Relaxed structures: CaTiO3

Films of CaTiO3 with (001) faces were cut to different thicknesses. Each has the bulk's composition, and bare surfaces. The in-plane lattice was held at the bulk's, and all atoms relaxed.

The (001) surface of CaTiO3 (Pnma), 5.3 Å film, relaxed in PBEsol (Quantum ESPRESSO):
20
Lattice="5.4403 0 0 0 7.5955 0 0 0 17.8953" pbc="T T F"
O 1.682 3.858 6.71
O 1.682 7.535 6.71
O 5.191 1.899 7.231
Ca 2.831 1.899 7.268
Ca 2.783 5.697 7.646
Ti 0.218 0.055 7.695
Ti 0.218 3.743 7.695
O 5.204 5.697 7.708
O 3.696 0.147 8.571
O 3.696 3.65 8.571
O 0.976 0.147 9.324
O 0.976 3.65 9.324
Ti 2.938 0.055 10.201
Ti 2.938 3.743 10.201
Ca 0.063 5.697 10.25
O 2.484 5.697 10.188
Ca 0.111 1.899 10.627
O 2.471 1.899 10.664
O 4.402 3.858 11.185
O 4.402 7.535 11.185

The (001) surface of CaTiO3 (Pnma), 8.0 Å film, relaxed in PBEsol (Quantum ESPRESSO):
30
Lattice="5.4403 0 0 0 7.5955 0 0 0 20.5642" pbc="T T F"
O 1.734 3.831 6.704
O 1.734 7.562 6.704
O 5.166 1.899 7.16
Ca 2.866 1.899 7.51
Ti 0.244 0.079 7.618
Ti 0.244 3.719 7.618
Ca 2.893 5.697 7.63
O 5.315 5.697 7.662
O 3.788 0.096 8.678
O 3.788 3.702 8.678
O 1.052 0.318 9.247
O 1.052 3.48 9.247
O 2.467 5.697 9.951
Ca 0.126 5.697 10.119
Ti 2.72 0 10.282
Ti 2.72 3.798 10.282
Ca 5.315 1.899 10.445
O 2.973 1.899 10.613
O 4.388 4.116 11.318
O 4.388 7.277 11.318
O 1.652 3.894 11.886
O 1.652 7.499 11.886
O 0.125 1.899 12.903
Ca 2.547 1.899 12.934
Ti 5.196 3.877 12.946
Ti 5.196 7.517 12.946
Ca 2.574 5.697 13.055
O 0.274 5.697 13.405
O 3.706 0.034 13.861
O 3.706 3.764 13.861

The (001) surface of CaTiO3 (Pnma), 10.7 Å film, relaxed in PBEsol (Quantum ESPRESSO):
40
Lattice="5.4403 0 0 0 7.5955 0 0 0 23.2331" pbc="T T F"
O 1.729 3.856 6.693
O 1.729 7.537 6.693
O 5.198 1.899 7.17
Ca 2.847 1.899 7.357
Ti 0.24 0.05 7.625
Ti 0.24 3.748 7.625
Ca 2.877 5.697 7.594
O 5.234 5.697 7.627
O 3.75 0.186 8.655
O 3.75 3.612 8.655
O 0.993 0.243 9.256
O 0.993 3.555 9.256
O 2.504 5.697 9.873
Ti 2.797 3.81 10.227
Ti 2.797 7.583 10.227
Ca 5.216 1.899 10.315
Ca 0.207 5.697 10.319
O 2.777 1.899 10.63
O 4.262 4.097 11.352
O 4.262 7.296 11.352
O 1.542 4.097 11.881
O 1.542 7.296 11.881
O 0.057 1.899 12.603
Ca 2.496 1.899 12.918
Ca 2.927 5.697 12.914
Ti 0.077 3.81 13.006
Ti 0.077 7.583 13.006
O 5.224 5.697 13.36
O 3.713 0.243 13.977
O 3.713 3.555 13.977
O 1.03 0.186 14.578
O 1.03 3.612 14.578
Ti 2.96 0.05 15.608
Ti 2.96 3.748 15.608
Ca 0.157 5.697 15.639
O 2.513 5.697 15.606
Ca 0.127 1.899 15.876
O 2.478 1.899 16.063
O 4.449 3.856 16.54
O 4.449 7.537 16.54
